Computed properties of Ba3Al2Ge4 (C2/m)

The starting structure is a calculated one from the Alexandria database (agm002133446).

How was it computed?
GPAW relaxed the cell in PBEsol, with GPAW's PBE PAW data sets, plane waves to 350 eV, Gaussian smearing of 0.02 eV. A copy was also relaxed with the machine-learned potential PET-MAD-S 1.6+D3(BJ).

Computing times, on virtual CPUs of a shared AMD EPYC server
Method | k-points | One run
PBEsol (GPAW) | 6×6×3 | 67 s on 2 CPUs
r2SCAN (VASP) | 6×6×3 | not given
TASK (VASP) | 6×6×3 | not given
HSE06 (VASP) | 3×3×2 | not given
PET-MAD-S 1.6+D3(BJ) | n/a | under 1 s on 1 CPU
One run is the wall time to compute the 9-atom cell from scratch, at fixed geometry with those k-points, plus any analysis of its bands, orbitals and charges, which differs between methods.

Where are the atoms?
Monoclinic, C2/m (No. 12), with a = 12.916 Å, b = 4.327 Å, c = 8.996 Å, β = 109.3°
Al 4i (0.2946, 0, 0.655)
Ge 4i (0.1176, 0, 0.396), 4i (0.7152, 0, 0.054)
Ba 2a (0, 0, 0), 4i (0.3979, 0, 0.320)

What is known of its stability?
At 0 K, PBEsol finds no imaginary vibration at the zone centre.

What does the calculation predict?
Property | PBEsol | PET-MAD-S 1.6+D3(BJ)
Formation energy (eV/atom) | −0.543 | −0.639
Volume per atom (Å³) | 26.37 | 26.51
Bulk modulus (GPa) | 47 | 47
Shear modulus (GPa) | 33 | 32
Debye temperature from elasticity (K) | 276 | 272
Highest TO phonon at Γ (cm⁻¹) | 300 | 315

It has no band gap in PBEsol.